Relaxed structures: Si

One point defect at a time was put into pure Si: Si vacancy; Li interstitial; H interstitial. The perfect cell has 36 atoms. Its lattice was held, and the atoms relaxed.

A neutral Si vacancy in Si (P63/mmc), 36-atom cell, relaxed in PBEsol (GPAW):
{"group": "R3m", "cell": {"a": 11.489, "c": 18.997}, "sites": [["Si", "3a", 0, 0, 0.0162], ["Si", "3a", 0, 0, 0.2432], ["Si", "3a", 0, 0, 0.368], ["Si", "3a", 0, 0, 0.5779], ["Si", "3a", 0, 0, 0.7022], ["Si", "9b", 0.2075, 0.1037, 0.8731], ["Si", "9b", 0.2153, 0.1076, 0.0723], ["Si", "9b", 0.2204, 0.1102, 0.1991], ["Si", "9b", 0.2207, 0.1104, 0.7474], ["Si", "9b", 0.2213, 0.1106, 0.5347], ["Si", "9b", 0.222, 0.111, 0.4103], ["Si", "18c", 0.0008, 0.3308, 0.91], ["Si", "18c", 0.0009, 0.3338, 0.3686]]}

A neutral Li interstitial in Si (P63/mmc), 36-atom cell, relaxed in PBEsol (GPAW):
{"group": "R3m", "cell": {"a": 11.489, "c": 18.997}, "sites": [["Li", "3a", 0, 0, 0.7506], ["Si", "9b", 0.1084, 0.2169, 0.5224], ["Si", "9b", 0.1088, 0.2177, 0.3113], ["Si", "9b", 0.1105, 0.5553, 0.5203], ["Si", "9b", 0.1107, 0.2215, 0.1868], ["Si", "9b", 0.1108, 0.2217, 0.6472], ["Si", "9b", 0.1109, 0.2219, 0.9785], ["Si", "9b", 0.2188, 0.4376, 0.3539], ["Si", "9b", 0.2189, 0.4378, 0.4808], ["Si", "9b", 0.2218, 0.1109, 0.0204], ["Si", "9b", 0.2218, 0.4435, 0.0209], ["Si", "9b", 0.2218, 0.4436, 0.1456], ["Si", "9b", 0.222, 0.111, 0.1449]]}

A neutral H interstitial in Si (P63/mmc), 36-atom cell, relaxed in PBEsol (GPAW):
{"group": "C2/m", "cell": {"a": 14.297, "b": 11.489, "c": 9.171, "beta": 106.03}, "sites": [["H", "2a", 0, 0, 0], ["Si", "4i", 0.0339, 0.5, 0.6321], ["Si", "4i", 0.0906, 0.5, 0.2424], ["Si", "4i", 0.1043, 0, 0.1252], ["Si", "4i", 0.1314, 0, 0.7045], ["Si", "4i", 0.2079, 0, 0.9675], ["Si", "4i", 0.2439, 0.5, 0.4216], ["Si", "8j", 0.0349, 0.1661, 0.6313], ["Si", "8j", 0.0762, 0.333, 0.0896], ["Si", "8j", 0.0915, 0.1716, 0.2496], ["Si", "8j", 0.1315, 0.3336, 0.7001], ["Si", "8j", 0.1993, 0.3313, 0.9639], ["Si", "8j", 0.2443, 0.1665, 0.4255]]}
